Orthorhombic WRu3O8 from first principles

This crystal was derived from NbRu3O8 (Cmmm; itself made from RuO2 by substitution) by replacing Nb by W.

VASP relaxed the cell in PBE, with PBE PAW potentials (O, Ru_pv, W_sv), a 520 eV cutoff, Gaussian smearing of 0.1 eV. That geometry also served for SCAN (VASP). A copy was also relaxed with the machine-learned potential MACE-MPA-0.

Computing times, on virtual CPUs of a shared server
Method | k-points | One run
PBE (VASP) | 7×7×6 | 3.7 min on 2 CPUs
SCAN (VASP) | 7×7×6 | 4.3 min on 4 CPUs
MACE-MPA-0 | n/a | 1 s on 1 CPU
One run is the wall time to compute the 12-atom cell from scratch, at fixed geometry with those k-points, plus any analysis of its bands, orbitals and charges, which differs between methods.

The density of states is a broadened average over interpolated bands, and can be 20% or more from the value at the Fermi level itself.

{"space_group": "Cmmm (No. 65)", "abc_angstrom": [6.664, 6.769, 5.809], "angles": [90, 90, 90], "sites": [["O", "8n", 0, 0.2034, 0.2377], ["O", "4g", 0.2973, 0, 0], ["O", "4h", 0.2849, 0, 0.5], ["W", "2a", 0, 0, 0], ["Ru", "4l", 0, 0.5, 0.2648], ["Ru", "2d", 0, 0, 0.5]]}

At 0 K, MACE-MPA-0 finds no imaginary vibration in a supercell of 48 atoms.

Property | Method and value
Formation energy (eV/atom) | PBE gives −1.325
Volume per atom (Å³) | PBE gives 10.92, MACE-MPA-0 gives 11.21
Bulk modulus (GPa) | MACE-MPA-0 gives 217
Density of states within 0.4 eV of E_F (states/eV per atom) | PBE gives 0.51, SCAN gives 0.46

It has no band gap in PBE, and the states at the Fermi level are mainly Ru d and O p. The tight-binding model GFN1-xTB has no result, as it failed a test of convergence.